Computed properties of ScAu3Al2 (P4/mmm)

This crystal was modelled from ScIr3Al2 (P4/mmm) by replacing Ir by Au.

r2SCAN: meta-GGA DFT (our DFT code), gave the structure
PBEsol: plane-wave DFT (our DFT code), relaxed for itself

Computing times, on virtual CPUs of a shared AMD EPYC server
Method | k-points | One run
r2SCAN (our DFT code) | 13×13×4 | 44 s on 1 CPU
r2SCAN (VASP) | 13×13×4 | not given
PBEsol (our DFT code) | 13×13×4 | 28 s on 1 CPU
rSCAN (GPAW) | 13×13×4 | not given
OFR2 (VASP) | 13×13×4 | not given
HSE06 (our DFT code) | 11×11×3 | 36 s on 4 CPUs
HISS (our DFT code) | 11×11×3 | 43 s on 4 CPUs
RPA@r2SCAN (VASP) | n/a | not given
One run is the wall time to compute the 6-atom cell from scratch, at fixed geometry with those k-points, plus any analysis of its bands, orbitals and charges, which differs between methods. The RPA's time for a cell covers about twenty starts of its program, on the primitive cell and several k-meshes, which count as one run.

The plasma energy is the unscreened one, from the bands' slopes on the Fermi surface, which was sampled on a fine grid of its own, and not on the k-mesh. It is not the plasmon's energy, which is shifted by transitions between bands. Among metals that have been measured, Drude fits to optical data mostly come within 10% of such values for simple and noble metals. They are up to about 40% lower for transition metals and their compounds, and lower still for strongly correlated ones. The mean over directions is a root mean square. Spin-orbit coupling can matter with Au: in tests on metals with 5d elements, it lowered the plasma energy by 5% typically and 17% at most. The product ρλ of resistivity and mean free path follows from the Fermi surface alone, which was sampled on a fine grid of its own, and not on the k-mesh. It assumes one mean free path λ for all electrons, and gives neither ρ nor λ by itself. The smaller it is, the less resistivity a thin film's or wire's surfaces add. As a guide to real films it is rough: among metals that have been measured, fits to resistivity against thickness match it for some, and are larger for most, at times tenfold. The mean over directions is a harmonic one. Spin-orbit coupling can matter with Au: in tests on W and Pt, it raised ρλ by 10 to 25%.

Method | Formation energy (eV/atom) | Volume per atom (Å³) | Drude plasma energy (mean over directions), in eV | Resistivity times mean free path, ρλ (mean over directions), in 10⁻¹⁶ Ω m²
r2SCAN | −0.535 | 17.09 | 6.47 | 11.3
PBEsol | −0.553 | 16.86 | 6.26 | 11.2

It has no band gap in r2SCAN. It has none in HSE06 or HISS either.

At 0 K, PBEsol finds an imaginary vibration in a supercell of 192 atoms, which may only come from too few k-points. The RPA's numerical error is about 5 meV per atom in a crystal with a clear gap and 15 in one without, or at times three times that, so it doesn't resolve smaller differences. In RPA@r2SCAN (VASP), at the r2SCAN geometry, this crystal's formation energy from the elements is −0.501 eV/atom.

data_ScAu3Al2
_symmetry_space_group_name_H-M 'P4/mmm'
_symmetry_Int_Tables_number 123
_cell_length_a 3.217
_cell_length_b 3.217
_cell_length_c 9.913
_cell_angle_alpha 90
_cell_angle_beta 90
_cell_angle_gamma 90
loop_
_atom_site_label
_atom_site_fract_x
_atom_site_fract_y
_atom_site_fract_z
Al1 0 0 0.3387
Sc1 0 0 0
Au1 0.5 0.5 0.5
Au2 0.5 0.5 0.1864